Relaxed structures: SrCuSb

In SrCuSb, one Sb atom in 8 was replaced by Ge, Se or Sn. All runs used one cell of 24 atoms, in which the atoms and the lattice relaxed.

SrCuSb (P63/mmc), relaxed in PBE (VASP):
{"group": "P6_3/mmc", "cell": {"a": 4.545, "c": 8.923}, "sites": [["Cu", "2d", "1/3", "2/3", 0.75], ["Sb", "2c", "1/3", "2/3", 0.25], ["Sr", "2a", 0, 0, 0]]}

Ge substituting for Sb in SrCuSb (P63/mmc), 1 in 8, relaxed in PBE (VASP):
{"group": "P-6m2", "cell": {"a": 9.007, "c": 8.988}, "sites": [["Cu", "1a", 0, 0, 0], ["Cu", "1d", "1/3", "2/3", 0.5], ["Cu", "3j", 0.0179, 0.5089, 0], ["Cu", "3k", 0.3324, 0.1662, 0.5], ["Ge", "1c", "1/3", "2/3", 0], ["Sb", "1b", 0, 0, 0.5], ["Sb", "3j", 0.3356, 0.1678, 0], ["Sb", "3k", 0.5005, 0.0009, 0.5], ["Sr", "2i", "2/3", "1/3", 0.2492], ["Sr", "6n", 0.1699, 0.3399, 0.2462]]}

Se substituting for Sb in SrCuSb (P63/mmc), 1 in 8, relaxed in r2SCAN (VASP):
{"group": "P-6m2", "cell": {"a": 8.942, "c": 8.948}, "sites": [["Cu", "1b", 0, 0, 0.5], ["Cu", "1c", "1/3", "2/3", 0], ["Cu", "3j", 0.3331, 0.1665, 0], ["Cu", "3k", 0.5005, 0.0009, 0.5], ["Sb", "1a", 0, 0, 0], ["Sb", "3j", 0.001, 0.5005, 0], ["Sb", "3k", 0.3314, 0.1657, 0.5], ["Se", "1d", "1/3", "2/3", 0.5], ["Sr", "2i", "2/3", "1/3", 0.2472], ["Sr", "6n", 0.1671, 0.3342, 0.249]]}

Se substituting for Sb in SrCuSb (P63/mmc), 1 in 8, relaxed in PBE (VASP):
{"group": "P-6m2", "cell": {"a": 9.026, "c": 8.935}, "sites": [["Cu", "1a", 0, 0, 0], ["Cu", "1f", "2/3", "1/3", 0.5], ["Cu", "3j", 0.5002, 0.0004, 0], ["Cu", "3k", 0.167, 0.3339, 0.5], ["Sb", "1e", "2/3", "1/3", 0], ["Sb", "3j", 0.1661, 0.3322, 0], ["Sb", "3k", 0.5009, 0.0018, 0.5], ["Se", "1b", 0, 0, 0.5], ["Sr", "2h", "1/3", "2/3", 0.2473], ["Sr", "6n", 0.3326, 0.1663, 0.2492]]}

Sn substituting for Sb in SrCuSb (P63/mmc), 1 in 8, relaxed in PBE (VASP):
{"group": "P-6m2", "cell": {"a": 9.069, "c": 9.007}, "sites": [["Cu", "1b", 0, 0, 0.5], ["Cu", "1e", "2/3", "1/3", 0], ["Cu", "3j", 0.1657, 0.3313, 0], ["Cu", "3k", 0.0001, 0.5, 0.5], ["Sb", "1f", "2/3", "1/3", 0.5], ["Sb", "3j", 0.0004, 0.5002, 0], ["Sb", "3k", 0.1672, 0.3344, 0.5], ["Sn", "1a", 0, 0, 0], ["Sr", "2h", "1/3", "2/3", 0.25], ["Sr", "6n", 0.3311, 0.1655, 0.2504]]}
